Computed properties of TiRuNi2Si8 (P2/m)

The starting structure is that of NiSi2 (Fm-3m), with 1/4 of the Ni replaced by Ti and 1/4 of the Ni replaced by Ru in one ordered arrangement.

We optimised the atoms and lattice with plane-wave r2SCAN in VASP, keeping the symmetry. We then ran revTPSS (VASP) on the result. For comparison we relaxed it with PBEsol (VASP) and the machine-learned potential PET-OMat-S.

Computing times, on virtual CPUs of a shared Intel Xeon server
Method | k-points | One run
r2SCAN (VASP) | 6×9×5 | 3.7 min on 8 CPUs
PBEsol (VASP) | 6×9×5 | 3.3 min on 2 CPUs
revTPSS (VASP) | 6×9×5 | 8.4 min on 4 CPUs
PET-OMat-S | n/a | under 1 s on 1 CPU
One run is the wall time to compute the 12-atom cell from scratch, at fixed geometry with those k-points, plus any analysis of its bands, orbitals and charges, which differs between methods.

A machine-learned potential finds that this structure, once disturbed, distorts and gains at least 36 meV per atom. The properties listed below are for a state with no moment on Ni. The density of states is a broadened average over interpolated bands, and can be 20% or more from the value at the Fermi level itself.

The crystal is monoclinic (P2/m). Its primitive cell in POSCAR format:
TiRuNi2Si8
1.0
6.2621 0 0.054
0 3.7659 0
-2.0354 0 7.2232
Si Ti Ni Ru
8 1 2 1
Direct
0.9074 0.5 0.1816
0.6164 0.5 0.3606
0.8802 0 0.6313
0.6047 0 0.8122
0.3953 0 0.1878
0.1198 0 0.3687
0.3836 0.5 0.6394
0.0926 0.5 0.8184
0.5 0.5 0
0 0.5 0.5
0.5 0 0.5
0 0 0

Method | Formation energy (eV/atom) | Volume per atom (Å³) | Bulk modulus (GPa) | Density of states within 0.4 eV of E_F (states/eV per atom)
r2SCAN | −0.283 | 14.23 | n/a | 0.26
PBEsol | −0.361 | 14.12 | n/a | 0.33
PET-OMat-S | −0.277 | 14.55 | 137 | n/a
revTPSS | n/a | n/a | n/a | 0.32

It has no band gap in r2SCAN.

At 0 K, PET-OMat-S finds it unstable, with imaginary vibration at the zone centre (down to 79i cm⁻¹).